Relaxed structures: TiCrB4

In TiCrB4, one Ti atom in 4 was replaced by Mg, Mn or Hf. All runs used one cell of 24 atoms, in which the atoms and the lattice relaxed.

TiCrB4 (P6/mmm), spin-polarized, relaxed in r2SCAN (VASP):
{"group": "P6/mmm", "cell": {"a": 3.022, "c": 6.222}, "sites": [["B", "4h", "1/3", "2/3", 0.2416], ["Cr", "1a", 0, 0, 0], ["Ti", "1b", 0, 0, 0.5]]}

TiCrB4 (P6/mmm), spin-polarized, relaxed in PBEsol (VASP):
{"group": "P6/mmm", "cell": {"a": 3.003, "c": 6.05}, "sites": [["B", "4h", "1/3", "2/3", 0.2401], ["Cr", "1a", 0, 0, 0], ["Ti", "1b", 0, 0, 0.5]]}

Mg substituting for Ti in TiCrB4 (P6/mmm), 1 in 4, spin-polarized, relaxed in r2SCAN (VASP):
{"group": "P6/mmm", "cell": {"a": 6.033, "c": 6.297}, "sites": [["B", "4h", "1/3", "2/3", 0.2404], ["B", "12o", 0.1668, 0.3336, 0.2389], ["Cr", "1a", 0, 0, 0], ["Cr", "3f", 0, 0.5, 0], ["Mg", "1b", 0, 0, 0.5], ["Ti", "3g", 0, 0.5, 0.5]]}

Mg substituting for Ti in TiCrB4 (P6/mmm), 1 in 4, spin-polarized, relaxed in PBEsol (VASP):
{"group": "P6/mmm", "cell": {"a": 5.993, "c": 6.144}, "sites": [["B", "4h", "1/3", "2/3", 0.2391], ["B", "12o", 0.1667, 0.3334, 0.2372], ["Cr", "1a", 0, 0, 0], ["Cr", "3f", 0, 0.5, 0], ["Mg", "1b", 0, 0, 0.5], ["Ti", "3g", 0, 0.5, 0.5]]}

Hf substituting for Ti in TiCrB4 (P6/mmm), 1 in 4, spin-polarized, relaxed in r2SCAN (VASP):
{"group": "P6/mmm", "cell": {"a": 6.077, "c": 6.297}, "sites": [["B", "4h", "1/3", "2/3", 0.2399], ["B", "12o", 0.168, 0.3359, 0.2373], ["Cr", "1a", 0, 0, 0], ["Cr", "3f", 0, 0.5, 0], ["Hf", "1b", 0, 0, 0.5], ["Ti", "3g", 0, 0.5, 0.5]]}

Hf substituting for Ti in TiCrB4 (P6/mmm), 1 in 4, spin-polarized, relaxed in PBEsol (VASP):
{"group": "P6/mmm", "cell": {"a": 6.042, "c": 6.132}, "sites": [["B", "4h", "1/3", "2/3", 0.2386], ["B", "12o", 0.168, 0.3359, 0.2351], ["Cr", "1a", 0, 0, 0], ["Cr", "3f", 0, 0.5, 0], ["Hf", "1b", 0, 0, 0.5], ["Ti", "3g", 0, 0.5, 0.5]]}
